Relaxed structures: WSe2

One point defect at a time was put into WSe2: Se vacancy; W vacancy; Cu interstitial. The perfect cell has 24 atoms. Its lattice was held, and the atoms relaxed.

A neutral Cu interstitial in WSe2 (P63/mmc), 24-atom cell, relaxed in PBE+D3(BJ):
{"group": "P3m1", "cell": {"a": 6.558, "c": 12.788}, "sites": [["Cu", "1b", "1/3", "2/3", 0.0464], ["Se", "1a", 0, 0, 0.1232], ["Se", "1a", 0, 0, 0.4052], ["Se", "1b", "1/3", "2/3", 0.6199], ["Se", "1b", "1/3", "2/3", 0.8723], ["Se", "3d", 0.0003, 0.5002, 0.3934], ["Se", "3d", 0.3317, 0.1659, 0.6178], ["Se", "3d", 0.3333, 0.1667, 0.8836], ["Se", "3d", 0.5109, 0.0218, 0.1345], ["W", "1a", 0, 0, 0.7512], ["W", "1b", "1/3", "2/3", 0.2625], ["W", "3d", 0.3115, 0.1558, 0.2653], ["W", "3d", 0.5037, 0.0073, 0.7496]]}
